Crystal record: TaZr2TiN4 (Cmmm)

TaZr2TiN4 was derived from HfZr2TiN4 (Cmmm; itself made from TiN by substitution) by replacing Hf by Ta.

r2SCAN: meta-GGA DFT (our DFT code), gave the structure
PBEsol: plane-wave DFT (our DFT code), relaxed for itself
MACE-MPA-0: machine-learned potential, relaxed for itself

Computing times, on virtual CPUs of a shared AMD EPYC server
Method | k-points | One run
r2SCAN (our DFT code) | 7×7×11 | 33 s on 1 CPU
r2SCAN (VASP) | 7×7×11 | not given
PBEsol (our DFT code) | 7×7×11 | 30 s on 1 CPU
r2SCAN (our DFT code, second run) | 7×7×11 | 64 s on 1 CPU
mTASK (VASP) | 7×7×11 | not given
HSE06 (our DFT code) | 6×6×9 | 40 s on 4 CPUs
HSE06 (VASP) | 6×6×10 | not given
MACE-MPA-0 | n/a | under 1 s on 1 CPU
PBEsol+DMFT (w2dynamics) | 12×8×8 | not given
One run is the wall time to compute the 8-atom cell from scratch, at fixed geometry with those k-points, plus any analysis of its bands, orbitals and charges, which differs between methods. HSE06 (VASP) takes its exact exchange from every second k-point along each axis. DMFT's k-points and times are for primitive cells, which can have fewer atoms, and one run covers its bands and all the iterations of its loop.

The density of states is a broadened average over interpolated bands, and can be 20% or more from the value at the Fermi level itself.

The crystal is orthorhombic (Cmmm). Its primitive cell in POSCAR format:
TaZr2TiN4
1.0
3.1596 -4.4568 0
3.1596 4.4568 0
0 0 3.1554
N Ti Zr Ta
4 1 2 1
Direct
0.7489 0.2511 0
0.2517 0.2517 0.5
0.7483 0.7483 0.5
0.2511 0.7489 0
0.5 0.5 0
0.5 0 0.5
0 0.5 0.5
0 0 0

At 0 K, PBEsol finds no imaginary vibration at the zone centre, though MACE-MPA-0 finds it unstable, with imaginary vibration at the zone centre (down to 51i cm⁻¹).

Formation energy (eV/atom): r2SCAN gives −1.665, PBEsol gives −1.675, MACE-MPA-0 gives −1.508
Volume per atom (Å³): r2SCAN gives 11.11, PBEsol gives 10.89, MACE-MPA-0 gives 11.31
Bulk modulus (GPa): PBEsol gives 289, MACE-MPA-0 gives 275
Density of states at E_F (states/eV per atom): r2SCAN gives 0.41, PBEsol gives 0.40
Shear modulus (GPa): PBEsol gives 172, MACE-MPA-0 gives 106
Debye temperature from elasticity (K): PBEsol gives 656, MACE-MPA-0 gives 524

It has no band gap in r2SCAN, and the states at the Fermi level are mainly Ti d, Zr d and Ta d. It has none in HSE06 either. Dynamical mean-field theory (PBEsol+DMFT in w2dynamics; U = 4.6 eV and J = 0.57 eV on Ti d; a static U of 6 eV on N p) describes the paramagnet at 600 K. Such results depend on U and J, and some true Mott insulators stay metals. The paramagnet is a Fermi liquid. It has a mass enhancement of 1.1 and no large unscreened d moment.